Relaxed structures: MoReS4

Biaxial strain was applied to a sheet of MoReS4 in its plane. Positive strain is tensile. Only the atoms relaxed in the strained cells.

A sheet of MoReS4, -2.4% biaxial strain in its plane, relaxed in PBE (GPAW):
6
Lattice="5.4248 0 0 0 3.0604 0 0 0 16.27" pbc="T T F"
S 3.615 0 6.453
S 0.915 1.53 6.602
Re 5.295 0 8.135
Mo 2.825 1.53 8.135
S 0.915 1.53 9.668
S 3.615 0 9.817

A sheet of MoReS4, -1.2% biaxial strain in its plane, relaxed in PBE (GPAW):
6
Lattice="5.4915 0 0 0 3.098 0 0 0 16.27" pbc="T T F"
S 3.659 0 6.473
S 0.925 1.549 6.621
Re 5.36 0 8.135
Mo 2.862 1.549 8.135
S 0.925 1.549 9.649
S 3.659 0 9.797

A sheet of MoReS4, +1.2% biaxial strain in its plane, relaxed in PBE (GPAW):
6
Lattice="5.6249 0 0 0 3.1733 0 0 0 16.27" pbc="T T F"
S 3.751 0 6.527
S 0.941 1.587 6.653
Re 5.507 0 8.135
Mo 2.92 1.587 8.135
S 0.941 1.587 9.617
S 3.751 0 9.743

A sheet of MoReS4, +2.4% biaxial strain in its plane, relaxed in PBE (GPAW):
6
Lattice="5.6916 0 0 0 3.2109 0 0 0 16.27" pbc="T T F"
S 3.803 0 6.566
S 0.943 1.605 6.666
Re 5.596 0 8.135
Mo 2.935 1.605 8.135
S 0.943 1.605 9.604
S 3.803 0 9.704
